Relaxed structures: NbMo3S4Se4

Biaxial strain was applied to NbMo3S4Se4 in the (0001) plane. Positive strain is tensile. The atoms and the rest of the lattice relaxed, so that the only stress is the imposed one.

NbMo3S4Se4 (P3m1), relaxed in PBE+D3(BJ) (GPAW):
{"group": "P3m1", "cell": {"a": 3.242, "c": 24.706}, "sites": [["Mo", "1a", 0, 0, 0.6267], ["Mo", "1c", "2/3", "1/3", 0.3764], ["Mo", "1c", "2/3", "1/3", 0.8762], ["Nb", "1a", 0, 0, 0.1255], ["S", "1a", 0, 0, 0.3142], ["S", "1a", 0, 0, 0.4385], ["S", "1a", 0, 0, 0.9377], ["S", "1c", "2/3", "1/3", 0.6882], ["Se", "1a", 0, 0, 0.8074], ["Se", "1c", "2/3", "1/3", 0.0548], ["Se", "1c", "2/3", "1/3", 0.1964], ["Se", "1c", "2/3", "1/3", 0.5579]]}

NbMo3S4Se4 (P3m1), +1.5% biaxial strain in the (0001) plane, relaxed in PBE+D3(BJ) (GPAW):
{"group": "P3m1", "cell": {"a": 3.291, "c": 24.566}, "sites": [["Mo", "1a", 0, 0, 0.6267], ["Mo", "1c", "2/3", "1/3", 0.3764], ["Mo", "1c", "2/3", "1/3", 0.8762], ["Nb", "1a", 0, 0, 0.1256], ["S", "1a", 0, 0, 0.3143], ["S", "1a", 0, 0, 0.4382], ["S", "1a", 0, 0, 0.9373], ["S", "1c", "2/3", "1/3", 0.688], ["Se", "1a", 0, 0, 0.8077], ["Se", "1c", "2/3", "1/3", 0.0554], ["Se", "1c", "2/3", "1/3", 0.1961], ["Se", "1c", "2/3", "1/3", 0.5582]]}

NbMo3S4Se4 (P3m1), +3% biaxial strain in the (0001) plane, relaxed in PBE+D3(BJ) (GPAW):
{"group": "P3m1", "cell": {"a": 3.339, "c": 24.439}, "sites": [["Mo", "1a", 0, 0, 0.6267], ["Mo", "1c", "2/3", "1/3", 0.3764], ["Mo", "1c", "2/3", "1/3", 0.8761], ["Nb", "1a", 0, 0, 0.1257], ["S", "1a", 0, 0, 0.3146], ["S", "1a", 0, 0, 0.438], ["S", "1a", 0, 0, 0.9369], ["S", "1c", "2/3", "1/3", 0.6876], ["Se", "1a", 0, 0, 0.8079], ["Se", "1c", "2/3", "1/3", 0.0558], ["Se", "1c", "2/3", "1/3", 0.1958], ["Se", "1c", "2/3", "1/3", 0.5585]]}

NbMo3S4Se4 (P3m1), +4.5% biaxial strain in the (0001) plane, relaxed in PBE+D3(BJ) (GPAW):
{"group": "P3m1", "cell": {"a": 3.388, "c": 24.312}, "sites": [["Mo", "1a", 0, 0, 0.6266], ["Mo", "1c", "2/3", "1/3", 0.3765], ["Mo", "1c", "2/3", "1/3", 0.876], ["Nb", "1a", 0, 0, 0.1259], ["S", "1a", 0, 0, 0.315], ["S", "1a", 0, 0, 0.4378], ["S", "1a", 0, 0, 0.9365], ["S", "1c", "2/3", "1/3", 0.6873], ["Se", "1a", 0, 0, 0.808], ["Se", "1c", "2/3", "1/3", 0.0563], ["Se", "1c", "2/3", "1/3", 0.1955], ["Se", "1c", "2/3", "1/3", 0.5586]]}

NbMo3S4Se4 (P3m1), +4.5% biaxial strain in the (0001) plane, other dimensions held, relaxed in PBE+D3(BJ) (GPAW):
{"group": "P3m1", "cell": {"a": 3.388, "c": 24.706}, "sites": [["Mo", "1a", 0, 0, 0.6266], ["Mo", "1c", "2/3", "1/3", 0.3762], ["Mo", "1c", "2/3", "1/3", 0.8762], ["Nb", "1a", 0, 0, 0.1258], ["S", "1a", 0, 0, 0.3156], ["S", "1a", 0, 0, 0.4367], ["S", "1a", 0, 0, 0.9359], ["S", "1c", "2/3", "1/3", 0.6864], ["Se", "1a", 0, 0, 0.8092], ["Se", "1c", "2/3", "1/3", 0.0572], ["Se", "1c", "2/3", "1/3", 0.1945], ["Se", "1c", "2/3", "1/3", 0.5596]]}
